Relaxed structures: TiB2

In TiB2, a fraction x of the Ti atoms was replaced by Nb. Every composition used one cell of 6 atoms with 2 of these sites, and the atoms and the lattice relaxed.

TiNbB4 (Immm), relaxed in PBEsol (Quantum ESPRESSO):
{"group": "Immm", "cell": {"a": 3.06, "b": 5.303, "c": 6.469}, "sites": [["B", "8l", 0, 0.3336, 0.2477], ["Nb", "2a", 0, 0, 0], ["Ti", "2c", 0, 0, 0.5]]}

TiNbB4 (Immm), relaxed in PBE (VASP):
{"group": "Immm", "cell": {"a": 3.079, "b": 5.334, "c": 6.564}, "sites": [["B", "8l", 0, 0.3336, 0.2474], ["Nb", "2a", 0, 0, 0], ["Ti", "2c", 0, 0, 0.5]]}
